Orthorhombic CuCo from first principles

This crystal was modelled from FePt (Pmma) by replacing Fe by Cu, then replacing Pt by Co.

PBEsol: plane-wave DFT (our DFT code), gave the structure
HSE06: hybrid DFT (our DFT code), relaxed for itself
r2SCAN+SOC: meta-GGA DFT (VASP), at the PBEsol geometry

Computing times, on virtual CPUs of a shared AMD EPYC server
Method | k-points | One run
PBEsol (our DFT code) | 9×14×9 | 59 s on 1 CPU
r2SCAN+SOC (VASP) | 9×14×9 | not given
r2SCAN (our DFT code) | 9×14×9 | 59 s on 1 CPU
TM (VASP) | 9×14×9 | not given
HSE06 (our DFT code) | 7×11×7 | 40 s on 6 CPUs
PBEsol+DMFT (w2dynamics) | 20×12×10 | not given
One run is the wall time to compute the 4-atom cell from scratch, at fixed geometry with those k-points, plus any analysis of its bands, orbitals and charges, which differs between methods. DMFT's k-points and times are for primitive cells, which can have fewer atoms, and one run covers its bands and all the iterations of its loop.

HSE06 tends to make a metal's bands too wide and its moments too large, so a GGA is often nearer to measurement. The density of states is a broadened average over interpolated bands, and can be 20% or more from the value at the Fermi level itself. Bulk CuCo was computed with parallel spins. At its relaxed geometry under PBEsol, one antiparallel start ends about 20 meV per magnetic atom higher, and no other order was tried.

Property | PBEsol | HSE06 | r2SCAN+SOC
Formation energy (eV/atom) | 0.168 | n/a | n/a
Spin moment per atom (μB) | 0.82 | 1.07 | 0.92
Volume per atom (Å³) | 10.91 | n/a | n/a
Bulk modulus (GPa) | 196 | n/a | n/a
Density of states at E_F (states/eV per atom) | 0.96 | 0.23 | 0.61

It has no band gap in PBEsol, and the states at the Fermi level are mainly Co d. It has none in HSE06 either. The force field EAM disagrees on the bulk modulus, giving 144 GPa. Dynamical mean-field theory (PBEsol+DMFT in w2dynamics; U = 7.3 eV and J = 0.88 eV on Co d) describes the paramagnet at 600 K. Such results depend on U and J. The paramagnet is a metal whose quasiparticles are damped, so its mass enhancement is rough. It has a mass enhancement of 2.8 and unscreened d moments of up to 1.0 μB.

At 0 K, PBEsol finds no imaginary vibration at the zone centre, though r2SCAN in our DFT code finds it unstable against strain. In PBEsol it is unstable against its elements.

The crystal is orthorhombic (Pmma). Its primitive cell in JSON:
{"lattice_angstrom": [[4.0774, 0.0, 0.0], [0.0, 2.423, 0.0], [0.0, 0.0, 4.4181]], "species": ["Cu", "Cu", "Co", "Co"], "fractional": [[0.75, 0.0, 0.1498], [0.25, 0.0, 0.8502], [0.75, 0.5, 0.6408], [0.25, 0.5, 0.3592]]}